Relaxed structures: Sr3CaHf4O12

In Sr3CaHf4O12, one O atom in 24 (site 2 of 8) was replaced by H, S or Cl. All runs used one cell of 40 atoms, in which the atoms and the lattice relaxed.

Sr3CaHf4O12 (Pm), relaxed in r2SCAN:
{"group": "Pm", "cell": {"a": 5.718, "b": 8.121, "c": 5.782, "beta": 90.15}, "sites": [["Ca", "1b", 0.0147, 0.5, 0.0692], ["Hf", "2c", 0.0067, 0.2519, 0.5287], ["Hf", "2c", 0.5077, 0.2525, 0.0261], ["O", "1a", 0.0803, 0, 0.5514], ["O", "1a", 0.437, 0, 0.0342], ["O", "1b", 0.601, 0.5, 0.0142], ["O", "1b", 0.935, 0.5, 0.4874], ["O", "2c", 0.2126, 0.3009, 0.8206], ["O", "2c", 0.2921, 0.2872, 0.3118], ["O", "2c", 0.7158, 0.2159, 0.7367], ["O", "2c", 0.7913, 0.2093, 0.2428], ["Sr", "1a", 0.0004, 0, 0.9998], ["Sr", "1a", 0.5159, 0, 0.4929], ["Sr", "1b", 0.5023, 0.5, 0.5562]]}

Sr3CaHf4O12 (Pm), relaxed in PBEsol:
{"group": "Pm", "cell": {"a": 5.689, "b": 8.084, "c": 5.765, "beta": 90.18}, "sites": [["Ca", "1b", 0.016, 0.5, 0.0708], ["Hf", "2c", 0.0068, 0.2518, 0.5287], ["Hf", "2c", 0.5076, 0.2525, 0.0261], ["O", "1a", 0.084, 0, 0.5528], ["O", "1a", 0.4334, 0, 0.0367], ["O", "1b", 0.6047, 0.5, 0.0115], ["O", "1b", 0.9314, 0.5, 0.4861], ["O", "2c", 0.2114, 0.3026, 0.8218], ["O", "2c", 0.2932, 0.2895, 0.3129], ["O", "2c", 0.7147, 0.2136, 0.7357], ["O", "2c", 0.7922, 0.2073, 0.242], ["Sr", "1a", 0.5166, 0, 0.4901], ["Sr", "1a", 0.9993, 0, 0.9972], ["Sr", "1b", 0.5017, 0.5, 0.559]]}

Sr3CaHf4O12 (Pm), relaxed in r2SCAN+D3(BJ)-ATM:
{"group": "Pm", "cell": {"a": 5.706, "b": 8.105, "c": 5.771, "beta": 90.16}, "sites": [["Ca", "1b", 0.0149, 0.5, 0.0695], ["Hf", "2c", 0.0067, 0.2519, 0.5288], ["Hf", "2c", 0.5077, 0.2526, 0.0261], ["O", "1a", 0.0809, 0, 0.5515], ["O", "1a", 0.4365, 0, 0.0342], ["O", "1b", 0.6017, 0.5, 0.014], ["O", "1b", 0.9345, 0.5, 0.4872], ["O", "2c", 0.2121, 0.3013, 0.8211], ["O", "2c", 0.2924, 0.2874, 0.3121], ["O", "2c", 0.7154, 0.2156, 0.7363], ["O", "2c", 0.7917, 0.2091, 0.2424], ["Sr", "1a", 0.0003, 0, 0.9996], ["Sr", "1a", 0.5158, 0, 0.4925], ["Sr", "1b", 0.5024, 0.5, 0.5566]]}

H substituting for O (site 2 of 8) in Sr3CaHf4O12 (Pm), 1 in 24, relaxed in r2SCAN:
40
Lattice="-5.7102 0 -5.7652 5.7479 0 -5.7944 5.729 -8.1266 -0.0146" pbc="T T T"
O 4.572 -6.494 -10.147
O 1.706 -2.286 -9.748
O 5.384 -4.072 -8.762
Sr -2.768 0 -8.699
Hf 5.768 -6.021 -8.536
Hf 0.039 -2.106 -8.521
Sr 2.901 -4.046 -8.343
H 0.482 0 -8.349
O 4.134 -6.379 -7.31
O 4.136 -1.756 -7.305
O -1.595 -1.747 -7.295
O 6.971 -5.75 -6.853
O 1.237 -5.661 -6.822
O 1.241 -2.376 -6.839
O -2.273 -4.073 -5.677
O 3.456 -4.054 -5.691
Sr 0.014 0 -5.741
Hf 2.925 -6.076 -5.637
Hf 8.666 -6.09 -5.646
Hf -2.804 -2.051 -5.622
Hf 2.937 -2.037 -5.632
O -3.219 0 -5.583
O 2.505 0 -5.594
Ca 5.841 -4.111 -5.417
Ca 0.111 -4.016 -5.403
O 4.549 -6.417 -4.384
O -1.18 -1.71 -4.369
O 4.553 -1.632 -4.367
O 1.687 -5.84 -3.968
O 7.418 -5.788 -4
O 1.689 -2.339 -3.986
O 5.365 -4.055 -2.982
Sr -2.722 0 -2.94
Hf 5.784 -6.084 -2.738
Hf 0.055 -2.043 -2.724
Sr 2.882 -4.081 -2.563
O 0.455 0 -2.608
O 4.117 -6.371 -1.525
O 1.218 -2.466 -1.042
Sr 0.006 0 -0.043

H substituting for O (site 2 of 8) in Sr3CaHf4O12 (Pm), 1 in 24, relaxed in PBEsol:
40
Lattice="-5.6798 0 -5.7463 5.7239 0 -5.7819 5.7019 -8.0856 -0.0178" pbc="T T T"
O 4.555 -6.486 -10.117
O 1.7 -2.297 -9.725
O 5.337 -4.048 -8.751
Sr -2.741 0 -8.685
Hf 5.741 -5.986 -8.518
Hf 0.039 -2.1 -8.5
Sr 2.886 -4.023 -8.309
H 0.503 0 -8.327
O 4.118 -6.366 -7.291
O -1.584 -1.72 -7.273
O 4.123 -1.724 -7.285
O 6.941 -5.717 -6.841
O 1.237 -5.609 -6.805
O 1.24 -2.368 -6.823
O -2.234 -4.052 -5.669
O 3.467 -4.033 -5.687
Sr 0.009 0 -5.746
Hf 8.63 -6.06 -5.634
Hf 2.914 -6.045 -5.623
Hf -2.788 -2.041 -5.605
Hf 2.928 -2.026 -5.616
O -3.224 0 -5.552
O 2.474 0 -5.56
Ca 5.833 -4.097 -5.399
Ca 0.131 -3.989 -5.381
O 4.528 -6.408 -4.373
O -1.173 -1.678 -4.355
O 4.533 -1.599 -4.353
O 1.678 -5.788 -3.961
O 7.383 -5.732 -3.996
O 1.681 -2.354 -3.978
O 5.315 -4.038 -2.987
Sr -2.707 0 -2.941
Hf 5.76 -6.056 -2.734
Hf 0.058 -2.029 -2.716
O 0.482 0 -2.592
Sr 2.864 -4.063 -2.545
O 4.101 -6.362 -1.521
O 1.214 -2.476 -1.041
Sr -0.003 0 -0.049

H substituting for O (site 2 of 8) in Sr3CaHf4O12 (Pm), 1 in 24, relaxed in r2SCAN+D3(BJ)-ATM:
40
Lattice="-5.6998 0 -5.754 5.7377 0 -5.7834 5.7187 -8.1075 -0.0147" pbc="T T T"
O 4.564 -6.482 -10.128
O 1.704 -2.282 -9.728
O 5.372 -4.063 -8.745
Sr -2.763 0 -8.683
Hf 5.758 -6.01 -8.519
Hf 0.039 -2.097 -8.504
Sr 2.896 -4.035 -8.328
H 0.484 0 -8.333
O 4.126 -6.37 -7.296
O -1.592 -1.738 -7.281
O 4.128 -1.75 -7.292
O 6.957 -5.735 -6.838
O 1.234 -5.644 -6.807
O 1.238 -2.372 -6.824
O -2.264 -4.063 -5.665
O 3.454 -4.045 -5.68
Sr 0.014 0 -5.731
Hf 2.92 -6.062 -5.626
Hf 8.651 -6.075 -5.635
Hf -2.799 -2.046 -5.612
Hf 2.932 -2.032 -5.621
O -3.216 0 -5.572
O 2.498 0 -5.582
Ca 5.831 -4.101 -5.406
Ca 0.112 -4.007 -5.391
O 4.541 -6.403 -4.376
O -1.177 -1.704 -4.361
O 4.545 -1.626 -4.359
O 1.685 -5.826 -3.959
O 7.405 -5.769 -3.993
O 1.686 -2.338 -3.978
O 5.353 -4.044 -2.977
Sr -2.72 0 -2.935
Hf 5.774 -6.068 -2.733
Hf 0.055 -2.039 -2.719
Sr 2.877 -4.072 -2.559
O 0.458 0 -2.604
O 4.109 -6.358 -1.523
O 1.215 -2.463 -1.039
Sr 0.005 0 -0.045

H substituting for O (site 2 of 8) in Sr3CaHf4O12 (Pm), 1 in 24, relaxed in HSE06:
40
Lattice="-5.708 0 -5.7639 5.7508 0 -5.798 5.7294 -8.1286 -0.0171" pbc="T T T"
O 4.578 -6.5 -10.15
O 1.713 -2.309 -9.755
O 5.385 -4.069 -8.767
Sr -2.757 0 -8.697
Hf 5.774 -6.025 -8.542
Hf 0.044 -2.104 -8.525
Sr 2.91 -4.051 -8.347
H 0.481 0 -8.346
O 4.129 -6.369 -7.312
O -1.6 -1.759 -7.295
O 4.14 -1.749 -7.308
O 6.975 -5.76 -6.86
O 1.239 -5.662 -6.824
O 1.246 -2.369 -6.843
Hf 8.669 -6.094 -5.652
O -2.27 -4.078 -5.682
O 3.459 -4.05 -5.699
Sr 0.015 0 -5.743
Hf 2.926 -6.074 -5.639
Hf -2.804 -2.055 -5.622
Hf 2.94 -2.035 -5.635
O -3.224 0 -5.565
O 2.504 0 -5.581
Ca 5.846 -4.114 -5.42
Ca 0.117 -4.015 -5.403
O 4.552 -6.423 -4.388
O -1.178 -1.706 -4.371
O 4.556 -1.629 -4.369
O 1.691 -5.82 -3.974
O 7.418 -5.787 -4.007
O 1.689 -2.342 -3.99
O 5.364 -4.059 -2.986
Sr -2.719 0 -2.95
Hf 5.786 -6.085 -2.742
Hf 0.057 -2.043 -2.725
Sr 2.889 -4.078 -2.566
O 0.464 0 -2.602
O 4.119 -6.38 -1.527
O 1.217 -2.466 -1.043
Sr 0.004 0 -0.04

S substituting for O (site 2 of 8) in Sr3CaHf4O12 (Pm), 1 in 24, relaxed in r2SCAN:
40
Lattice="-5.7239 0 -5.7597 5.7322 0 -5.7598 5.7281 -8.3873 -0.0001" pbc="T T T"
Sr -0.024 0 -11.434
O 4.574 -6.423 -10.161
O 1.631 -2.599 -9.773
O 5.325 -4.06 -8.724
Sr -2.703 0 -8.603
Hf 5.74 -5.998 -8.443
Hf 0.012 -2.39 -8.443
S 0.477 0 -8.414
Sr 2.858 -4.229 -8.317
O 4.048 -6.393 -7.325
O -1.68 -1.994 -7.325
O 4.101 -1.817 -7.277
O 1.207 -5.917 -6.803
O 6.954 -5.708 -6.796
O 1.226 -2.679 -6.796
O -2.321 -4.186 -5.673
O 3.407 -4.201 -5.673
Hf 2.904 -6.25 -5.595
Hf 8.656 -6.236 -5.609
Hf 2.928 -2.152 -5.608
Hf -2.824 -2.137 -5.595
O -3.19 0 -5.608
Sr 0.114 0 -5.548
O 2.634 0 -5.506
Ca 0.074 -4.286 -5.387
Ca 5.802 -4.101 -5.387
O 4.511 -6.668 -4.363
O 4.57 -1.964 -4.402
O -1.217 -1.719 -4.363
O 7.398 -6.07 -3.964
O 1.627 -5.788 -4.013
O 1.67 -2.317 -3.963
O 5.32 -4.327 -2.964
Sr -2.521 0 -2.942
Hf 5.783 -6.314 -2.704
Hf 0.055 -2.073 -2.704
Sr 2.853 -4.158 -2.557
O 0.398 0 -2.623
O 4.097 -6.571 -1.517
O 1.203 -2.47 -1.044

S substituting for O (site 2 of 8) in Sr3CaHf4O12 (Pm), 1 in 24, relaxed in PBEsol:
40
Lattice="-5.6972 0 -5.7399 5.707 0 -5.7416 5.7021 -8.3416 -0.0008" pbc="T T T"
Sr -0.023 0 -11.395
O 4.558 -6.41 -10.129
O 1.626 -2.601 -9.737
O 5.273 -4.036 -8.706
Sr -2.674 0 -8.593
Hf 5.713 -5.964 -8.414
Hf 0.01 -2.377 -8.413
S 0.49 0 -8.393
Sr 2.839 -4.209 -8.274
O 4.023 -6.379 -7.307
O -1.679 -1.963 -7.306
O 4.083 -1.783 -7.255
O 1.199 -5.865 -6.775
O 6.921 -5.67 -6.771
O 1.219 -2.672 -6.77
O -2.289 -4.163 -5.669
O 3.413 -4.178 -5.67
Hf 2.89 -6.218 -5.575
Hf 8.619 -6.203 -5.591
Hf -2.812 -2.123 -5.574
Hf 2.917 -2.138 -5.591
O -3.194 0 -5.575
Sr 0.107 0 -5.548
O 2.601 0 -5.474
Ca 0.083 -4.257 -5.359
Ca 5.785 -4.085 -5.359
O 4.496 -6.649 -4.352
O 4.553 -1.932 -4.388
O -1.206 -1.692 -4.351
O 1.621 -5.741 -3.996
O 7.368 -6.01 -3.949
O 1.666 -2.332 -3.948
O 5.268 -4.306 -2.965
Sr -2.507 0 -2.943
Hf 5.76 -6.283 -2.694
Hf 0.058 -2.059 -2.693
O 0.427 0 -2.612
Sr 2.835 -4.133 -2.533
O 4.078 -6.559 -1.514
O 1.195 -2.477 -1.035

S substituting for O (site 2 of 8) in Sr3CaHf4O12 (Pm), 1 in 24, relaxed in r2SCAN+D3(BJ)-ATM:
40
Lattice="-5.7111 0 -5.7473 5.7208 0 -5.7488 5.7159 -8.3684 -0.0008" pbc="T T T"
Sr -0.023 0 -11.412
O 4.568 -6.413 -10.143
O 1.632 -2.593 -9.749
O 5.31 -4.051 -8.709
Sr -2.695 0 -8.588
Hf 5.729 -5.985 -8.426
Hf 0.013 -2.383 -8.426
S 0.481 0 -8.399
Sr 2.852 -4.219 -8.298
O 4.038 -6.385 -7.313
O -1.678 -1.984 -7.312
O 4.09 -1.811 -7.266
O 1.202 -5.899 -6.786
O 6.937 -5.696 -6.778
O 1.221 -2.673 -6.778
O -2.312 -4.177 -5.663
O 3.404 -4.192 -5.664
Hf 2.898 -6.236 -5.584
Hf 8.638 -6.223 -5.599
Hf -2.818 -2.132 -5.583
Hf 2.922 -2.146 -5.598
O -3.185 0 -5.595
Sr 0.112 0 -5.543
O 2.627 0 -5.496
Ca 0.074 -4.272 -5.373
Ca 5.79 -4.096 -5.374
O 4.506 -6.654 -4.358
O 4.563 -1.956 -4.395
O -1.21 -1.715 -4.357
O 7.386 -6.053 -3.953
O 1.627 -5.775 -4.001
O 1.67 -2.316 -3.952
O 5.306 -4.317 -2.961
Sr -2.515 0 -2.94
Hf 5.772 -6.3 -2.698
Hf 0.056 -2.068 -2.698
O 0.402 0 -2.615
Sr 2.847 -4.15 -2.55
O 4.085 -6.558 -1.518
O 1.198 -2.469 -1.038

S substituting for O (site 2 of 8) in Sr3CaHf4O12 (Pm), 1 in 24, relaxed in HSE06:
40
Lattice="-5.7229 0 -5.7623 5.7303 0 -5.7616 5.7266 -8.3895 0.0003" pbc="T T T"
Sr -0.023 0 -11.431
O 4.567 -6.433 -10.159
O 1.626 -2.61 -9.78
O 5.314 -4.06 -8.723
Sr -2.694 0 -8.61
Hf 5.736 -5.997 -8.449
Hf 0.01 -2.393 -8.45
S 0.487 0 -8.415
Sr 2.853 -4.233 -8.318
O 4.051 -6.403 -7.323
O -1.675 -1.987 -7.323
O 4.106 -1.806 -7.272
O 1.212 -5.919 -6.811
O 6.956 -5.71 -6.805
O 1.229 -2.679 -6.805
O -2.317 -4.188 -5.684
O 3.409 -4.201 -5.683
Hf 2.902 -6.252 -5.598
Hf 8.652 -6.238 -5.611
Hf 2.925 -2.151 -5.611
Hf -2.825 -2.138 -5.598
O -3.196 0 -5.602
Sr 0.106 0 -5.553
O 2.62 0 -5.498
Ca 0.078 -4.288 -5.393
Ca 5.805 -4.102 -5.393
O 4.506 -6.676 -4.361
O 4.563 -1.957 -4.397
O -1.221 -1.713 -4.361
O 7.392 -6.06 -3.969
O 1.622 -5.78 -4.018
O 1.665 -2.33 -3.969
O 5.31 -4.329 -2.961
Sr -2.514 0 -2.941
Hf 5.781 -6.318 -2.706
Hf 0.054 -2.071 -2.707
Sr 2.849 -4.157 -2.556
O 0.405 0 -2.628
O 4.102 -6.584 -1.51
O 1.209 -2.471 -1.049

Cl substituting for O (site 2 of 8) in Sr3CaHf4O12 (Pm), 1 in 24, relaxed in r2SCAN:
40
Lattice="-5.7209 0 -5.7561 5.7488 0 -5.7755 5.7348 -8.3598 -0.0097" pbc="T T T"
O 4.581 -6.532 -10.136
O 1.638 -2.538 -9.769
O 5.324 -4.059 -8.739
Sr -2.738 0 -8.656
Hf 5.728 -5.958 -8.489
Hf -0.007 -2.402 -8.479
Cl 0.584 0 -8.415
Sr 2.861 -4.187 -8.312
O 4.107 -6.469 -7.308
O -1.628 -1.891 -7.298
O 4.14 -1.809 -7.273
O 1.235 -5.872 -6.817
O 6.968 -5.764 -6.831
O 1.233 -2.596 -6.821
Sr 5.726 0 -5.764
O -2.308 -4.179 -5.67
O 3.427 -4.181 -5.68
Hf 2.911 -6.236 -5.604
Hf 8.671 -6.236 -5.629
Hf -2.823 -2.124 -5.595
Hf 2.936 -2.124 -5.62
O -3.21 0 -5.551
Sr 0.065 0 -5.586
O 2.572 0 -5.553
Ca 0.101 -4.21 -5.408
Ca 5.836 -4.15 -5.418
O 4.538 -6.631 -4.372
O 4.567 -1.828 -4.371
O -1.197 -1.728 -4.362
O 7.418 -6.01 -3.981
O 1.624 -5.822 -4.003
O 1.683 -2.35 -3.971
O 5.31 -4.3 -2.973
Sr -2.452 0 -2.954
Hf 5.804 -6.288 -2.723
Hf 0.069 -2.072 -2.713
O 0.407 0 -2.629
Sr 2.847 -4.172 -2.546
O 4.126 -6.551 -1.508
O 1.221 -2.488 -1.051

Cl substituting for O (site 2 of 8) in Sr3CaHf4O12 (Pm), 1 in 24, relaxed in PBEsol:
40
Lattice="-5.6935 0 -5.7349 5.734 0 -5.7669 5.7138 -8.305 -0.016" pbc="T T T"
O 4.557 -6.54 -10.096
O 1.626 -2.545 -9.756
O 5.277 -4.033 -8.737
Sr -2.705 0 -8.646
Hf 5.706 -5.92 -8.478
Hf -0.008 -2.384 -8.462
Cl 0.631 0 -8.398
Sr 2.849 -4.157 -8.283
O 4.111 -6.456 -7.279
O -1.602 -1.849 -7.263
O 4.151 -1.772 -7.243
O 1.25 -5.801 -6.809
O 6.958 -5.72 -6.833
O 1.245 -2.585 -6.817
Sr 5.705 0 -5.755
O -2.268 -4.154 -5.659
O 3.446 -4.151 -5.675
Hf 2.904 -6.193 -5.59
Hf 8.644 -6.2 -5.625
Hf -2.809 -2.112 -5.574
Hf 2.93 -2.105 -5.609
Sr 0.042 0 -5.603
O -3.213 0 -5.52
O 2.53 0 -5.535
Ca 0.131 -4.159 -5.387
Ca 5.845 -4.146 -5.403
O 4.523 -6.605 -4.358
O 4.537 -1.765 -4.345
O -1.19 -1.7 -4.342
O 7.385 -5.93 -3.99
O 1.606 -5.76 -4.005
O 1.672 -2.375 -3.973
O 5.256 -4.272 -2.986
Sr -2.421 0 -2.946
Hf 5.791 -6.246 -2.721
Hf 0.077 -2.059 -2.705
O 0.438 0 -2.619
Sr 2.829 -4.148 -2.532
O 4.131 -6.532 -1.492
O 1.23 -2.504 -1.058

Cl substituting for O (site 2 of 8) in Sr3CaHf4O12 (Pm), 1 in 24, relaxed in r2SCAN+D3(BJ)-ATM:
40
Lattice="-5.7091 0 -5.744 5.7373 0 -5.7637 5.7232 -8.3431 -0.0099" pbc="T T T"
O 4.578 -6.517 -10.121
O 1.641 -2.529 -9.742
O 5.313 -4.051 -8.724
Sr -2.733 0 -8.639
Hf 5.717 -5.947 -8.471
Hf -0.006 -2.396 -8.461
Cl 0.582 0 -8.401
Sr 2.856 -4.178 -8.292
O 4.095 -6.458 -7.297
O -1.628 -1.886 -7.287
O 4.127 -1.806 -7.263
O 1.227 -5.858 -6.797
O 6.95 -5.753 -6.811
O 1.226 -2.59 -6.801
Sr 5.713 0 -5.753
O -2.302 -4.17 -5.659
O 3.421 -4.173 -5.669
Hf 2.905 -6.224 -5.593
Hf 8.653 -6.224 -5.618
Hf -2.818 -2.119 -5.583
Hf 2.93 -2.119 -5.608
Sr 0.064 0 -5.581
O -3.204 0 -5.542
O 2.567 0 -5.544
Ca 0.097 -4.203 -5.396
Ca 5.82 -4.14 -5.406
O 4.533 -6.618 -4.367
O 4.564 -1.826 -4.368
O -1.19 -1.725 -4.357
O 7.411 -6 -3.966
O 1.627 -5.814 -3.988
O 1.687 -2.343 -3.956
O 5.299 -4.292 -2.97
Sr -2.45 0 -2.951
Hf 5.793 -6.275 -2.717
Hf 0.069 -2.068 -2.707
O 0.408 0 -2.621
Sr 2.842 -4.165 -2.538
O 4.113 -6.537 -1.509
O 1.213 -2.485 -1.043

Cl substituting for O (site 2 of 8) in Sr3CaHf4O12 (Pm), 1 in 24, relaxed in HSE06:
40
Lattice="-5.7198 0 -5.7592 5.7543 0 -5.7851 5.737 -8.3572 -0.013" pbc="T T T"
O 4.572 -6.551 -10.133
O 1.626 -2.556 -9.797
O 5.317 -4.059 -8.747
Sr -2.73 0 -8.663
Hf 5.73 -5.955 -8.505
Hf -0.007 -2.402 -8.492
Cl 0.615 0 -8.416
Sr 2.86 -4.19 -8.327
O 4.127 -6.479 -7.303
O -1.61 -1.878 -7.29
O 4.165 -1.791 -7.264
O 6.988 -5.758 -6.86
O 1.256 -5.863 -6.842
O 1.251 -2.599 -6.847
Sr 5.725 0 -5.771
O -2.298 -4.18 -5.678
O 3.439 -4.177 -5.691
Hf 2.915 -6.232 -5.613
Hf 8.676 -6.236 -5.641
Hf -2.822 -2.125 -5.6
Hf 2.939 -2.121 -5.628
Sr 0.052 0 -5.593
O 2.556 0 -5.553
O -3.219 0 -5.548
Ca 0.121 -4.201 -5.418
Ca 5.858 -4.156 -5.431
O 4.531 -6.637 -4.368
O 4.555 -1.806 -4.36
O -1.206 -1.72 -4.355
O 7.407 -5.991 -4.006
O 1.609 -5.802 -4.024
O 1.67 -2.366 -3.993
O 5.3 -4.299 -2.975
Sr -2.435 0 -2.95
Hf 5.807 -6.285 -2.729
Hf 0.07 -2.072 -2.716
Sr 2.843 -4.167 -2.554
O 0.416 0 -2.636
O 4.147 -6.567 -1.492
O 1.239 -2.494 -1.069
